Relaxed structures: NiCu6

Films of NiCu6 with (001) faces were cut to different thicknesses. Each has the bulk's composition, and bare surfaces. Indices refer to the conventional cell of the ordered crystal (C2/m). On the cubic axes of the simpler crystal in which Ni and Cu aren't told apart, (001) is of the type {311}. The in-plane lattice was held at the bulk's, and all atoms relaxed.

The (001) surface of NiCu6 (C2/m), 7.5 Å film, relaxed in PBEsol (VASP):
7
Lattice="2.5097 0 0 -1.2549 4.1601 0 0 0 19.446" pbc="T T F"
Cu 0 3.024 6.601
Cu 0 0.758 7.578
Cu 1.255 2.644 8.669
Ni 1.255 0.379 9.723
Cu 0 2.273 10.777
Cu 0 0 11.868
Cu 1.255 1.894 12.845

The (001) surface of NiCu6 (C2/m), 15.0 Å film, relaxed in PBEsol (VASP):
14
Lattice="2.5097 0 0 -1.2549 4.1601 0 0 0 26.9571" pbc="T T F"
Cu 0 3.024 6.612
Cu 0 0.759 7.589
Cu 1.255 2.647 8.68
Ni 1.255 0.378 9.735
Cu 0 2.253 10.787
Cu 1.255 4.153 11.848
Cu 1.255 1.888 12.945
Cu 0 3.788 14.012
Cu 0 1.523 15.109
Cu 1.255 3.422 16.17
Ni 1.255 1.138 17.222
Cu 0 3.029 18.277
Cu 0 0.757 19.368
Cu 1.255 2.652 20.345

The (001) surface of NiCu6 (C2/m), 22.5 Å film, relaxed in PBEsol (VASP):
21
Lattice="2.5097 0 0 -1.2549 4.1601 0 0 0 34.4681" pbc="T T F"
Cu 0 2.983 6.619
Cu 0 0.718 7.598
Cu 1.255 2.609 8.687
Ni 1.255 0.345 9.744
Cu 0 2.224 10.796
Cu 1.255 4.129 11.857
Cu 1.255 1.87 12.954
Cu 0 3.774 14.021
Cu 0 1.514 15.12
Cu 1.255 3.419 16.179
Ni 1.255 1.137 17.234
Cu 0 3.014 18.289
Cu 0 0.76 19.348
Cu 1.255 2.66 20.447
Cu 1.255 0.403 21.514
Cu 0 2.305 22.611
Cu 0 0.049 23.672
Ni 1.255 1.928 24.725
Cu 0 3.824 25.781
Cu 0 1.556 26.87
Cu 1.255 3.451 27.849
